Ni5Au2Sb (I4/mmm)

Ni5Au2Sb was derived from Pd5Cu2Sb (I4/mmm) by replacing Cu by Mn, then replacing Pd by Ni, then replacing Mn by Au.

The geometry is from r2SCAN (our DFT code, 500 eV cutoff) under symmetry constraints. Values from the hybrid HSE06 (our DFT code), PBEsol (our DFT code) and the machine-learned potential MACE-MPA-0 follow a separate relaxation.

Computing times, on virtual CPUs of a shared AMD EPYC server
Method | k-points | One run
r2SCAN (our DFT code) | 11×11×11 | 2 min on 1 CPU
PBEsol (our DFT code) | 11×11×11 | 65 s on 1 CPU
LAK (VASP) | 11×11×11 | not given
OFR2 (VASP) | 11×11×11 | not given
HSE06 (our DFT code) | 9×9×9 | 40 s on 16 CPUs
MACE-MPA-0 | n/a | under 1 s on 1 CPU
PBEsol+DMFT (w2dynamics) | 10×10×10 | not given
One run is the wall time to compute the 8-atom cell from scratch, at fixed geometry with those k-points, plus any analysis of its bands, orbitals and charges, which differs between methods. DMFT's k-points and times are for primitive cells, which can have fewer atoms, and one run covers its bands and all the iterations of its loop.

The properties listed below are for a state with no moment on Ni. HSE06 tends to make a metal's bands too wide and its moments too large, so a GGA is often nearer to measurement. The density of states is a broadened average over interpolated bands, and can be 20% or more from the value at the Fermi level itself.

data_Ni5Au2Sb
_symmetry_space_group_name_H-M 'I4/mmm'
_symmetry_Int_Tables_number 139
_cell_length_a 3.921
_cell_length_b 3.921
_cell_length_c 13.816
_cell_angle_alpha 90
_cell_angle_beta 90
_cell_angle_gamma 90
loop_
_atom_site_label
_atom_site_fract_x
_atom_site_fract_y
_atom_site_fract_z
Au1 0 0 0.2453
Ni1 0 0 0
Ni2 0 0.5 0.1172
Sb1 0 0 0.5

Property | r2SCAN | HSE06 | PBEsol | MACE-MPA-0
Formation energy (eV/atom) | 0.009 | −0.008 | −0.056 | −0.028
Volume per atom (Å³) | 13.27 | 13.24 | 13.07 | 13.77
Bulk modulus (GPa) | 185 | n/a | 196 | 158
Density of states at E_F (states/eV per atom) | 0.70 | 0.40 | 0.72 | n/a
Shear modulus (GPa) | 51 | n/a | 56 | 51
Debye temperature from elasticity (K) | 285 | n/a | 297 | 287
Highest phonon at Γ (cm⁻¹) | n/a | 248 | 252 | 198

It has no band gap in r2SCAN, and the states at the Fermi level are mainly Ni d. It has none in HSE06 either. The hybrid HISS in our DFT code has no result, as its electronic state failed the program's own checks. Dynamical mean-field theory (PBEsol+DMFT in w2dynamics; U = 8.5 eV and J = 0.93 eV on Ni d; a static U of 2 eV on Sb p) describes the paramagnet at 600 K. Such results depend on U and J, and some true Mott insulators stay metals. The paramagnet is a Fermi liquid. It has a mass enhancement of 1.6 and no large unscreened d moment.

At 0 K, PBEsol finds no imaginary vibration at the zone centre.